Relaxed structures: InGa3TeSe3

One point defect at a time was put into InGa3TeSe3: Ga vacancy (site 1 of 6); Ga vacancy (site 5 of 6); Se-on-Te antisite (site 1 of 2). The perfect cell has 32 atoms. Its lattice was held, and the atoms relaxed.

InGa3TeSe3 (P1), relaxed in r2SCAN+D3(BJ):
32
Lattice="-1.2607 -3.9071 6.6202 1.2607 -3.9071 -6.6202 16.8425 1.9535 0.0159" pbc="T T T"
Ga 2.534 -3.891 -6.302
In 7.85 -1.969 -4.187
Ga 10.416 -1.97 -3.743
Ga 16.36 -3.891 -3.378
Se 6.342 -3.923 -3.324
Ga 1.912 -5.845 -2.973
Ga 1.912 -1.938 -2.973
Se 15.079 -1.938 -2.529
Te 11.512 -3.923 -2.356
Se 2.776 -3.891 -1.677
In 7.218 -3.923 -0.861
In 7.218 -0.016 -0.861
Ga 9.777 -3.923 -0.346
Ga 9.777 -0.016 -0.346
Ga 15.737 -5.845 -0.16
Ga 15.737 -1.938 -0.16
Se 5.695 -5.877 -0.023
Se 5.695 -1.969 -0.023
Ga 1.273 -3.891 0.319
Te 14.22 -3.891 0.743
Te 14.22 0.016 0.743
Se 10.653 -5.876 0.925
Se 10.653 -1.969 0.925
Se 2.122 -5.844 1.63
Se 2.122 -1.937 1.63
In 6.59 -1.969 2.433
Ga 9.155 -1.97 2.877
Ga 15.099 -3.891 3.242
Se 5.081 -3.923 3.296
Se 13.819 -1.938 4.091
Te 10.251 -3.923 4.264
Se 1.515 -3.891 4.943

InGa3TeSe3 (P1), relaxed in rVV10:
32
Lattice="-1.2923 -4.0052 6.7813 1.2923 -4.0052 -6.7813 16.7222 2.0026 -0.087" pbc="T T T"
Ga 2.59 -3.994 -6.466
In 7.78 -2.015 -4.33
Ga 10.396 -2.014 -3.874
Ga 16.236 -3.994 -3.574
Se 6.25 -4.018 -3.445
Ga 1.959 -5.996 -3.058
Ga 1.959 -1.991 -3.058
Se 14.926 -1.99 -2.702
Te 11.511 -4.017 -2.462
Se 2.827 -3.991 -1.729
In 7.134 -4.018 -0.924
In 7.134 -0.013 -0.924
Ga 9.743 -4.017 -0.397
Ga 9.743 -0.011 -0.397
Ga 15.59 -5.997 -0.274
Ga 15.59 -1.992 -0.274
Se 5.589 -6.021 -0.063
Se 5.589 -2.016 -0.063
Ga 1.298 -3.994 0.316
Te 14.05 -3.993 0.653
Te 14.05 0.012 0.653
Se 10.634 -6.019 0.907
Se 10.634 -2.014 0.907
Se 2.161 -5.994 1.656
Se 2.161 -1.989 1.656
In 6.488 -2.015 2.451
Ga 9.103 -2.014 2.907
Ga 14.944 -3.994 3.207
Se 4.958 -4.018 3.336
Se 13.634 -1.99 4.079
Te 10.219 -4.017 4.319
Se 1.535 -3.991 5.053

A neutral Ga vacancy (site 1 of 6) in InGa3TeSe3 (P1), 32-atom cell, relaxed in r2SCAN+D3(BJ):
31
Lattice="-1.2607 -3.9071 6.6202 1.2607 -3.9071 -6.6202 16.8425 1.9535 0.0159" pbc="T T T"
Ga 2.414 -3.888 -6.404
In 7.85 -1.967 -4.28
Ga 10.42 -1.97 -3.825
Se 6.331 -3.93 -3.449
Ga 16.371 -3.88 -3.055
Ga 1.948 -1.852 -3.086
Ga 16.37 0.012 -3.056
Te 11.536 -3.916 -2.437
Se 2.914 -3.886 -1.939
Se 15.891 -1.934 -1.457
In 7.208 -3.921 -0.983
In 7.212 -0.021 -0.972
Ga 9.765 -3.921 -0.454
Ga 9.769 -0.021 -0.448
Ga 1.198 -3.886 -0.164
Se 5.704 -5.877 -0.119
Se 5.702 -1.972 -0.108
Ga 15.56 -5.845 0.142
Se 10.616 -5.875 0.818
Se 10.632 -1.973 0.826
Te 14.068 -3.943 1.189
Te 14.065 0.074 1.191
Se 1.952 -5.714 1.365
Se 1.955 -2.06 1.367
In 6.605 -1.979 2.348
Ga 9.181 -1.975 2.807
Se 5.063 -3.923 3.188
Ga 0.688 -2.015 3.535
Te 10.28 -3.936 4.187
Se 13.789 -1.934 4.372
Se 1.56 -3.887 4.932

A neutral Ga vacancy (site 1 of 6) in InGa3TeSe3 (P1), 32-atom cell, relaxed in rVV10:
31
Lattice="-1.2923 -4.0052 6.7813 1.2923 -4.0052 -6.7813 16.7222 2.0026 -0.087" pbc="T T T"
In 7.778 -2.01 -4.403
Ga 10.399 -2.013 -3.932
Se 6.235 -4.025 -3.555
Ga 16.234 -3.977 -3.277
Ga 1.982 -1.912 -3.192
Te 11.542 -4.001 -2.51
Se 2.961 -3.99 -1.995
Se 15.705 -1.992 -1.639
In 7.12 -4.014 -1.029
In 7.125 -0.016 -1.016
Ga 9.727 -4.015 -0.481
Ga 9.73 -0.013 -0.472
Ga 1.198 -3.992 -0.184
Se 5.596 -6.019 -0.14
Se 5.599 -2.016 -0.123
Ga 15.414 -5.999 -0.011
Ga 1.177 0.01 0.186
Se 10.601 -6.015 0.827
Se 10.611 -2.017 0.831
Te 13.933 -4.01 1.043
Te 13.92 0.043 1.05
Se 1.994 -5.868 1.373
Se 1.999 -2.116 1.376
In 6.514 -2.021 2.39
Ga 9.141 -2.016 2.871
Se 4.942 -4.013 3.247
Ga 14.939 -4.011 3.502
Ga 0.692 -2.069 3.59
Te 10.25 -4.034 4.276
Se 13.595 -1.989 4.322
Se 1.586 -3.992 5.014

A neutral Ga vacancy (site 5 of 6) in InGa3TeSe3 (P1), 32-atom cell, relaxed in r2SCAN+D3(BJ):
31
Lattice="-1.2607 -3.9071 6.6202 1.2607 -3.9071 -6.6202 16.8425 1.9535 0.0159" pbc="T T T"
In 7.815 -1.966 -4.167
Ga 10.396 -1.965 -3.739
Ga 16.403 -3.819 -3.589
Se 6.31 -3.92 -3.306
Ga 1.858 -5.858 -2.814
Ga 1.858 -1.935 -2.814
Se 15.109 -1.945 -2.622
Te 11.493 -3.915 -2.345
Se 2.693 -3.896 -1.494
In 7.178 -3.917 -0.844
In 7.196 -0.009 -0.849
Ga 9.753 -3.918 -0.338
Ga 16.006 -1.944 -0.284
Ga 9.766 -0.009 -0.337
Se 5.66 -5.877 -0.006
Se 5.662 -1.956 -0.006
Te 14.582 -4.02 0.448
Te 14.582 0.133 0.448
Ga 1.447 -3.896 0.701
Se 10.644 -5.869 0.934
Se 10.649 -1.966 0.928
Se 2.071 -5.836 1.943
Se 2.07 -1.95 1.941
In 6.562 -1.962 2.451
Ga 9.143 -1.961 2.878
Ga 15.142 -3.978 3.032
Se 5.055 -3.915 3.31
Se 13.815 -1.944 3.676
Te 10.234 -3.917 4.269
Se 0.475 -3.897 5.473
Ga 14.862 -1.944 5.9

A neutral Ga vacancy (site 5 of 6) in InGa3TeSe3 (P1), 32-atom cell, relaxed in rVV10:
31
Lattice="-1.2923 -4.0052 6.7813 1.2923 -4.0052 -6.7813 16.7222 2.0026 -0.087" pbc="T T T"
In 7.75 -2.013 -4.309
Ga 10.385 -2.012 -3.879
Ga 16.276 -3.919 -3.783
Se 6.222 -4.019 -3.429
Ga 1.902 -6.012 -2.889
Ga 1.902 -1.98 -2.888
Se 14.946 -1.999 -2.791
Te 11.497 -4.01 -2.456
Se 2.768 -3.995 -1.544
In 7.091 -4.014 -0.907
In 7.114 -0.007 -0.917
Ga 9.723 -4.014 -0.398
Ga 15.86 -1.997 -0.391
Ga 9.74 -0.007 -0.397
Se 5.554 -6.026 -0.045
Se 5.555 -2.001 -0.047
Te 14.398 -4.122 0.36
Te 14.399 0.131 0.358
Ga 1.474 -3.994 0.698
Se 10.637 -6.013 0.908
Se 10.647 -2.014 0.9
Se 2.104 -5.992 1.963
Se 2.098 -1.984 1.957
In 6.467 -2.012 2.468
Ga 9.102 -2.008 2.896
Ga 14.982 -4.083 3
Se 4.93 -4.012 3.346
Se 13.624 -1.996 3.67
Te 10.208 -4.013 4.318
Se 0.493 -3.997 5.62
Ga 14.683 -1.996 5.953

A neutral Se-on-Te antisite (site 1 of 2) in InGa3TeSe3 (P1), 32-atom cell, relaxed in r2SCAN+D3(BJ):
32
Lattice="-1.2607 -3.9071 6.6202 1.2607 -3.9071 -6.6202 16.8425 1.9535 0.0159" pbc="T T T"
Ga 2.508 -3.911 -6.333
In 7.864 -1.955 -4.16
Ga 10.429 -1.953 -3.71
Ga 16.344 -3.901 -3.464
Se 6.36 -3.913 -3.293
Ga 1.894 -5.854 -3.021
Ga 1.886 -1.948 -3.008
Se 15.058 -1.946 -2.565
Te 11.512 -3.914 -2.326
Se 2.746 -3.904 -1.711
In 7.231 -3.914 -0.827
In 7.227 -0.006 -0.831
Ga 9.791 -3.914 -0.305
Ga 9.786 -0.006 -0.308
Ga 15.702 -1.905 -0.169
Se 5.701 -5.867 0.005
Se 5.702 -1.961 0.004
Ga 1.248 -3.891 0.287
Te 14.197 -3.9 0.714
Se 14.404 0.007 0.744
Se 10.671 -5.87 0.961
Se 10.67 -1.957 0.961
Se 2.09 -5.854 1.591
Se 2.121 -1.946 1.599
In 6.601 -1.964 2.46
Ga 9.167 -1.967 2.91
Ga 15.074 -3.901 3.21
Se 5.087 -3.915 3.326
Se 13.797 -1.948 4.055
Te 10.266 -3.913 4.308
Se 1.485 -3.897 4.909
Ga 14.44 -1.99 6.451

A neutral Se-on-Te antisite (site 1 of 2) in InGa3TeSe3 (P1), 32-atom cell, relaxed in rVV10:
32
Lattice="-1.2923 -4.0052 6.7813 1.2923 -4.0052 -6.7813 16.7222 2.0026 -0.087" pbc="T T T"
Ga 2.564 -4.006 -6.485
In 7.795 -2.007 -4.314
Ga 10.415 -2.002 -3.854
Ga 16.213 -3.996 -3.651
Se 6.27 -4.015 -3.427
Ga 1.938 -5.999 -3.094
Ga 1.931 -1.994 -3.081
Se 14.899 -1.99 -2.728
Te 11.511 -4.015 -2.444
Se 2.8 -3.997 -1.752
In 7.146 -4.016 -0.902
In 7.144 -0.01 -0.905
Ga 9.76 -4.015 -0.367
Ga 9.758 -0.009 -0.369
Ga 15.552 -1.95 -0.273
Se 5.596 -6.019 -0.045
Se 5.596 -2.014 -0.047
Ga 1.274 -3.986 0.297
Te 14.025 -3.994 0.637
Se 14.223 0.01 0.659
Se 10.658 -6.021 0.932
Se 10.656 -2.008 0.931
Se 2.129 -5.997 1.629
Se 2.161 -1.991 1.636
In 6.501 -2.018 2.467
Ga 9.121 -2.023 2.927
Ga 14.913 -3.996 3.189
Se 4.964 -4.016 3.355
Se 13.607 -1.995 4.053
Te 10.24 -4.015 4.357
Se 1.506 -3.991 5.03
Ga 14.258 -2.037 6.508
